RbNaIn2Br4 (P2/m)

This crystal was modelled from KNaIn2I4 (P2/m) by replacing I by Br, then replacing K by Rb.

Our DFT code relaxed the cell in r2SCAN, with our DFT code's soft PAW datasets, plane waves to 500 eV, Gaussian smearing of 0.02 eV. A copy was also relaxed with the hybrid HSE06 (our DFT code) and PBEsol (our DFT code).

Computing times, on virtual CPUs of a shared AMD EPYC server
Method | k-points | One run
r2SCAN (our DFT code) | 3×6×3 | 45 s on 1 CPU
PBEsol (our DFT code) | 3×6×3 | 28 s on 1 CPU
r2SCAN+SOC (our DFT code) | 3×6×3 | 36 s on 2 CPUs
DD-PBE0 (VASP) | 2×3×2 | not given
HSE06 (our DFT code) | 2×4×2 | 51 s on 1 CPU
One run is the wall time to compute the 8-atom cell from scratch, at fixed geometry with those k-points, plus any analysis of its bands, orbitals and charges, which differs between methods. One run of DD-PBE0 (VASP) leaves out the run for its permittivity. Semilocal runs correct the energies, forces and stresses of HSE06 (our DFT code) for a coarse k-mesh, and a single run's time leaves them out.

The formation energy's elemental references include the Br2 molecule. The HSE06 k-mesh is coarse, which can put its gap about 0.05 eV off.

The crystal is monoclinic (P2/m). Its primitive cell in extended XYZ format, in Å:
8
Lattice="8.0256 0 0.0004 0 4.6151 0 -2.6521 0 7.6846" pbc="T T T"
Na 4.013 2.308 0
Rb 0 0 0
In -1.326 2.308 3.842
In 2.687 0 3.842
Br 0.146 0 5.891
Br 5.227 0 1.794
Br 1.518 2.308 1.857
Br 3.855 2.308 5.828

Rb has 6 Br at 3.32 to 3.33 Å; Na has 6 Br at 3.11 to 3.16 Å; In has 6 Br at 3.26 to 3.47 Å.

Property | Method and value
Band gap (eV) | r2SCAN gives 2.55, HSE06 gives 3.03, PBEsol gives 2.01
Formation energy (eV/atom) | r2SCAN gives −1.361, HSE06 gives −1.256, PBEsol gives −1.191
Volume per atom (Å³) | r2SCAN gives 35.58, HSE06 gives 36.54, PBEsol gives 34.15
Bulk modulus (GPa) | HSE06 gives 16, PBEsol gives 19
Harmonic-mean electron mass (m_e) | HSE06 gives 0.416, PBEsol gives 0.381
Harmonic-mean hole mass (m_e) | PBEsol gives 1.21

In r2SCAN the gap is nearly direct; the valence edge is mainly Br p and In s; the conduction edge is mainly In p. The hybrid DD-PBE0 in the program VASP disagrees on the band gap, giving 3.80 eV.

At 0 K, r2SCAN finds a vibration that is very soft or unstable.